Relaxed structures: AgSnSb

A uniaxial stress strained AgSnSb along [001]. Positive strain is tensile. Indices refer to the conventional cell of the ordered crystal (F-43m). The atoms and the rest of the lattice relaxed, so that the only stress is the imposed one.

AgSnSb (F-43m), relaxed in vdW-DF2 (VASP):
{"group": "F-43m", "cell": {"a": 7.149}, "sites": [["Ag", "4a", 0, 0, 0], ["Sb", "4d", 0.25, 0.25, 0.75], ["Sn", "4c", 0.25, 0.25, 0.25]]}

AgSnSb (F-43m), relaxed in PBEsol+D3(BJ) (our DFT code):
{"group": "F-43m", "cell": {"a": 6.643}, "sites": [["Ag", "4a", 0, 0, 0], ["Sb", "4d", 0.25, 0.25, 0.75], ["Sn", "4c", 0.25, 0.25, 0.25]]}

AgSnSb (F-43m), relaxed in r2SCAN+rVV10 (our DFT code):
{"group": "F-43m", "cell": {"a": 6.771}, "sites": [["Ag", "4a", 0, 0, 0], ["Sb", "4c", 0.25, 0.25, 0.25], ["Sn", "4d", 0.25, 0.25, 0.75]]}

AgSnSb (F-43m), relaxed in HISS+SOC (our DFT code):
{"group": "F-43m", "cell": {"a": 6.796}, "sites": [["Ag", "4a", 0, 0, 0], ["Sb", "4c", 0.25, 0.25, 0.25], ["Sn", "4d", 0.25, 0.25, 0.75]]}

AgSnSb (F-43m), relaxed in LDA (CP2K):
{"group": "F-43m", "cell": {"a": 6.697}, "sites": [["Ag", "4a", 0, 0, 0], ["Sb", "4c", 0.25, 0.25, 0.25], ["Sn", "4d", 0.25, 0.25, 0.75]]}

AgSnSb (F-43m), +0.75% uniaxial strain along [001], relaxed in r2SCAN (our DFT code):
{"group": "I-4m2", "cell": {"a": 4.802, "c": 6.86}, "sites": [["Ag", "2a", 0, 0, 0], ["Sb", "2c", 0, 0.5, 0.25], ["Sn", "2d", 0, 0.5, 0.75]]}

AgSnSb (F-43m), +0.75% uniaxial strain along [001], relaxed in PBEsol (VASP):
{"group": "I-4m2", "cell": {"a": 4.747, "c": 6.785}, "sites": [["Ag", "2a", 0, 0, 0], ["Sb", "2c", 0, 0.5, 0.25], ["Sn", "2d", 0, 0.5, 0.75]]}

AgSnSb (F-43m), +0.75% uniaxial strain along [001], relaxed in vdW-DF2 (VASP):
{"group": "I-4m2", "cell": {"a": 5.042, "c": 7.202}, "sites": [["Ag", "2a", 0, 0, 0], ["Sb", "2c", 0, 0.5, 0.25], ["Sn", "2d", 0, 0.5, 0.75]]}

AgSnSb (F-43m), +0.75% uniaxial strain along [001], relaxed in PBEsol+D3(BJ) (our DFT code):
{"group": "I-4m2", "cell": {"a": 4.682, "c": 6.693}, "sites": [["Ag", "2a", 0, 0, 0], ["Sb", "2c", 0, 0.5, 0.25], ["Sn", "2d", 0, 0.5, 0.75]]}

AgSnSb (F-43m), +0.75% uniaxial strain along [001], relaxed in r2SCAN+rVV10 (our DFT code):
{"group": "I-4m2", "cell": {"a": 4.775, "c": 6.822}, "sites": [["Ag", "2a", 0, 0, 0], ["Sb", "2c", 0, 0.5, 0.25], ["Sn", "2d", 0, 0.5, 0.75]]}

AgSnSb (F-43m), +0.75% uniaxial strain along [001], relaxed in HISS+SOC (our DFT code):
{"group": "I-4m2", "cell": {"a": 4.793, "c": 6.847}, "sites": [["Ag", "2a", 0, 0, 0], ["Sb", "2c", 0, 0.5, 0.25], ["Sn", "2d", 0, 0.5, 0.75]]}

AgSnSb (F-43m), +0.75% uniaxial strain along [001], relaxed in HSE06 (VASP):
{"group": "I-4m2", "cell": {"a": 4.799, "c": 6.855}, "sites": [["Ag", "2a", 0, 0, 0], ["Sb", "2c", 0, 0.5, 0.25], ["Sn", "2d", 0, 0.5, 0.75]]}

AgSnSb (F-43m), +0.75% uniaxial strain along [001], relaxed in LDA (CP2K):
{"group": "I-4m2", "cell": {"a": 4.721, "c": 6.748}, "sites": [["Ag", "2a", 0, 0, 0], ["Sb", "2c", 0, 0.5, 0.25], ["Sn", "2d", 0, 0.5, 0.75]]}

AgSnSb (F-43m), +1.5% uniaxial strain along [001], relaxed in r2SCAN (our DFT code):
{"group": "I-4m2", "cell": {"a": 4.79, "c": 6.911}, "sites": [["Ag", "2a", 0, 0, 0], ["Sb", "2c", 0, 0.5, 0.25], ["Sn", "2d", 0, 0.5, 0.75]]}

AgSnSb (F-43m), +1.5% uniaxial strain along [001], relaxed in PBEsol (VASP):
{"group": "I-4m2", "cell": {"a": 4.734, "c": 6.836}, "sites": [["Ag", "2a", 0, 0, 0], ["Sb", "2c", 0, 0.5, 0.25], ["Sn", "2d", 0, 0.5, 0.75]]}

AgSnSb (F-43m), +1.5% uniaxial strain along [001], relaxed in vdW-DF2 (VASP):
{"group": "I-4m2", "cell": {"a": 5.03, "c": 7.256}, "sites": [["Ag", "2a", 0, 0, 0], ["Sb", "2c", 0, 0.5, 0.25], ["Sn", "2d", 0, 0.5, 0.75]]}

AgSnSb (F-43m), +1.5% uniaxial strain along [001], relaxed in PBEsol+D3(BJ) (our DFT code):
{"group": "I-4m2", "cell": {"a": 4.669, "c": 6.743}, "sites": [["Ag", "2a", 0, 0, 0], ["Sb", "2c", 0, 0.5, 0.25], ["Sn", "2d", 0, 0.5, 0.75]]}

AgSnSb (F-43m), +1.5% uniaxial strain along [001], relaxed in r2SCAN+rVV10 (our DFT code):
{"group": "I-4m2", "cell": {"a": 4.763, "c": 6.873}, "sites": [["Ag", "2a", 0, 0, 0], ["Sb", "2c", 0, 0.5, 0.25], ["Sn", "2d", 0, 0.5, 0.75]]}

AgSnSb (F-43m), +1.5% uniaxial strain along [001], relaxed in HISS+SOC (our DFT code):
{"group": "I-4m2", "cell": {"a": 4.78, "c": 6.898}, "sites": [["Ag", "2a", 0, 0, 0], ["Sb", "2c", 0, 0.5, 0.25], ["Sn", "2d", 0, 0.5, 0.75]]}

AgSnSb (F-43m), +1.5% uniaxial strain along [001], relaxed in HSE06 (VASP):
{"group": "I-4m2", "cell": {"a": 4.786, "c": 6.907}, "sites": [["Ag", "2a", 0, 0, 0], ["Sb", "2c", 0, 0.5, 0.25], ["Sn", "2d", 0, 0.5, 0.75]]}

AgSnSb (F-43m), +1.5% uniaxial strain along [001], relaxed in LDA (CP2K):
{"group": "I-4m2", "cell": {"a": 4.708, "c": 6.798}, "sites": [["Ag", "2a", 0, 0, 0], ["Sb", "2c", 0, 0.5, 0.25], ["Sn", "2d", 0, 0.5, 0.75]]}

AgSnSb (F-43m), +2.25% uniaxial strain along [001], relaxed in r2SCAN (our DFT code):
{"group": "I-4m2", "cell": {"a": 4.777, "c": 6.962}, "sites": [["Ag", "2a", 0, 0, 0], ["Sb", "2c", 0, 0.5, 0.25], ["Sn", "2d", 0, 0.5, 0.75]]}

AgSnSb (F-43m), +2.25% uniaxial strain along [001], relaxed in PBEsol (VASP):
{"group": "I-4m2", "cell": {"a": 4.723, "c": 6.886}, "sites": [["Ag", "2a", 0, 0, 0], ["Sb", "2c", 0, 0.5, 0.25], ["Sn", "2d", 0, 0.5, 0.75]]}

AgSnSb (F-43m), +2.25% uniaxial strain along [001], relaxed in vdW-DF2 (VASP):
{"group": "I-4m2", "cell": {"a": 5.02, "c": 7.31}, "sites": [["Ag", "2a", 0, 0, 0], ["Sb", "2c", 0, 0.5, 0.25], ["Sn", "2d", 0, 0.5, 0.75]]}

AgSnSb (F-43m), +2.25% uniaxial strain along [001], relaxed in PBEsol+D3(BJ) (our DFT code):
{"group": "I-4m2", "cell": {"a": 4.658, "c": 6.792}, "sites": [["Ag", "2a", 0, 0, 0], ["Sb", "2c", 0, 0.5, 0.25], ["Sn", "2d", 0, 0.5, 0.75]]}

AgSnSb (F-43m), +2.25% uniaxial strain along [001], relaxed in r2SCAN+rVV10 (our DFT code):
{"group": "I-4m2", "cell": {"a": 4.75, "c": 6.923}, "sites": [["Ag", "2a", 0, 0, 0], ["Sb", "2c", 0, 0.5, 0.25], ["Sn", "2d", 0, 0.5, 0.75]]}

AgSnSb (F-43m), +2.25% uniaxial strain along [001], relaxed in HISS+SOC (our DFT code):
{"group": "I-4m2", "cell": {"a": 4.767, "c": 6.949}, "sites": [["Ag", "2a", 0, 0, 0], ["Sb", "2c", 0, 0.5, 0.25], ["Sn", "2d", 0, 0.5, 0.75]]}

AgSnSb (F-43m), +2.25% uniaxial strain along [001], relaxed in HSE06 (VASP):
{"group": "I-4m2", "cell": {"a": 4.773, "c": 6.958}, "sites": [["Ag", "2a", 0, 0, 0], ["Sb", "2c", 0, 0.5, 0.25], ["Sn", "2d", 0, 0.5, 0.75]]}

AgSnSb (F-43m), +2.25% uniaxial strain along [001], relaxed in LDA (CP2K):
{"group": "I-4m2", "cell": {"a": 4.696, "c": 6.848}, "sites": [["Ag", "2a", 0, 0, 0], ["Sb", "2c", 0, 0.5, 0.25], ["Sn", "2d", 0, 0.5, 0.75]]}

AgSnSb (F-43m), +2.25% uniaxial strain along [001], other dimensions held, relaxed in r2SCAN (our DFT code):
{"group": "I-4m2", "cell": {"a": 4.814, "c": 6.962}, "sites": [["Ag", "2a", 0, 0, 0], ["Sb", "2c", 0, 0.5, 0.25], ["Sn", "2d", 0, 0.5, 0.75]]}

AgSnSb (F-43m), +2.25% uniaxial strain along [001], other dimensions held, relaxed in PBEsol (VASP):
{"group": "I-4m2", "cell": {"a": 4.762, "c": 6.886}, "sites": [["Ag", "2a", 0, 0, 0], ["Sb", "2c", 0, 0.5, 0.25], ["Sn", "2d", 0, 0.5, 0.75]]}

AgSnSb (F-43m), +2.25% uniaxial strain along [001], other dimensions held, relaxed in vdW-DF2 (VASP):
{"group": "I-4m2", "cell": {"a": 5.055, "c": 7.31}, "sites": [["Ag", "2a", 0, 0, 0], ["Sb", "2c", 0, 0.5, 0.25], ["Sn", "2d", 0, 0.5, 0.75]]}

AgSnSb (F-43m), +2.25% uniaxial strain along [001], other dimensions held, relaxed in PBEsol+D3(BJ) (our DFT code):
{"group": "I-4m2", "cell": {"a": 4.697, "c": 6.792}, "sites": [["Ag", "2a", 0, 0, 0], ["Sb", "2c", 0, 0.5, 0.25], ["Sn", "2d", 0, 0.5, 0.75]]}

AgSnSb (F-43m), +2.25% uniaxial strain along [001], other dimensions held, relaxed in r2SCAN+rVV10 (our DFT code):
{"group": "I-4m2", "cell": {"a": 4.788, "c": 6.923}, "sites": [["Ag", "2a", 0, 0, 0], ["Sb", "2c", 0, 0.5, 0.25], ["Sn", "2d", 0, 0.5, 0.75]]}

AgSnSb (F-43m), +2.25% uniaxial strain along [001], other dimensions held, relaxed in HISS+SOC (our DFT code):
{"group": "I-4m2", "cell": {"a": 4.806, "c": 6.949}, "sites": [["Ag", "2a", 0, 0, 0], ["Sb", "2c", 0, 0.5, 0.25], ["Sn", "2d", 0, 0.5, 0.75]]}

AgSnSb (F-43m), +2.25% uniaxial strain along [001], other dimensions held, relaxed in HSE06 (VASP):
{"group": "I-4m2", "cell": {"a": 4.811, "c": 6.958}, "sites": [["Ag", "2a", 0, 0, 0], ["Sb", "2c", 0, 0.5, 0.25], ["Sn", "2d", 0, 0.5, 0.75]]}

AgSnSb (F-43m), +2.25% uniaxial strain along [001], other dimensions held, relaxed in LDA (CP2K):
{"group": "I-4m2", "cell": {"a": 4.736, "c": 6.848}, "sites": [["Ag", "2a", 0, 0, 0], ["Sb", "2c", 0, 0.5, 0.25], ["Sn", "2d", 0, 0.5, 0.75]]}
